Crystal record: EuAg2Ga2 (I4/mmm)

EuAg2Ga2 was modelled from LaAg2Si2 (I4/mmm) by replacing Si by Ga, then replacing La by Eu.

How was it computed?
VASP relaxed the cell in PBEsol, with PBE PAW potentials (Ga_d, Ag, Eu), a 500 eV cutoff, Gaussian smearing of 0.1 eV. That geometry also served for PBEsol+U+SOC (VASP; U = 6 eV on Pr f, U = 6 eV on Eu f). A copy was also relaxed with the machine-learned potential PET-OMat-S.

Computing times, on virtual CPUs of a shared AMD EPYC server
Method | k-points | One run
PBEsol (VASP) | 9×9×9 | 2.7 min on 6 CPUs
PBEsol+U+SOC (VASP) | 9×9×9 | 7.6 min on 12 CPUs
r2SCAN (VASP) | 9×9×9 | 4.7 min on 16 CPUs
PET-OMat-S | n/a | under 1 s on 1 CPU
One run is the wall time to compute the 5-atom cell from scratch, at fixed geometry with those k-points, plus any analysis of its bands, orbitals and charges, which differs between methods.

PBEsol: Without U the 4f levels lie too near the Fermi level. PBEsol+U+SOC: An open 4f shell can settle in one of several states; the spins' axis needn't be the easy one; the orbital moments and any gap depend on which of an open shell's states the run finds, which needn't be the lowest. The spins were started parallel, and another order may lie lower.

Where are the atoms?
The crystal is tetragonal (I4/mmm). Its primitive cell in fractional coordinates:
a, b, c = 4.327, 4.327, 6.178 Å; α, β, γ = 110.5°, 69.5°, 90°
Ga 0.3845 0.6155 0.2309
Ga 0.6155 0.3845 0.7691
Ag 0.75 0.75 0.5
Ag 0.25 0.25 0.5
Eu 0 0 0

What does the calculation predict?
Method | Formation energy (eV/atom) | Spin moment per atom (μB) | Volume per atom (Å³) | Bulk modulus (GPa)
PBEsol | −0.374 | 1.39 | 20.09 | n/a
PBEsol+U+SOC | n/a | 1.44 | n/a | n/a
PET-OMat-S | −0.351 | n/a | 21.54 | 57

It has no band gap in PBEsol, and the states at the Fermi level are mainly Eu f.

What is known of its stability?
At 0 K, PET-OMat-S finds no imaginary vibration in a supercell of 40 atoms.